Relaxed structures: NbCo3

One point defect at a time was put into NbCo3: Nb vacancy; Co-on-Nb antisite. The perfect cell has 32 atoms. Its lattice was held, and the atoms relaxed.

A neutral Nb vacancy in NbCo3 (Pm-3m), 32-atom cell, spin-polarized, relaxed in PBEsol (Quantum ESPRESSO):
{"group": "Pm-3m", "cell": {"a": 7.169}, "sites": [["Co", "12i", 0, 0.2396, 0.2396], ["Co", "12j", 0.2496, 0.2496, 0.5], ["Nb", "1b", 0.5, 0.5, 0.5], ["Nb", "3c", 0, 0.5, 0.5], ["Nb", "3d", 0, 0, 0.5]]}

A neutral Co-on-Nb antisite in NbCo3 (Pm-3m), 32-atom cell, spin-polarized, relaxed in PBEsol (Quantum ESPRESSO):
{"group": "Pm-3m", "cell": {"a": 7.169}, "sites": [["Co", "1a", 0, 0, 0], ["Co", "12i", 0, 0.2433, 0.2433], ["Co", "12j", 0.249, 0.249, 0.5], ["Nb", "1b", 0.5, 0.5, 0.5], ["Nb", "3c", 0, 0.5, 0.5], ["Nb", "3d", 0, 0, 0.5]]}
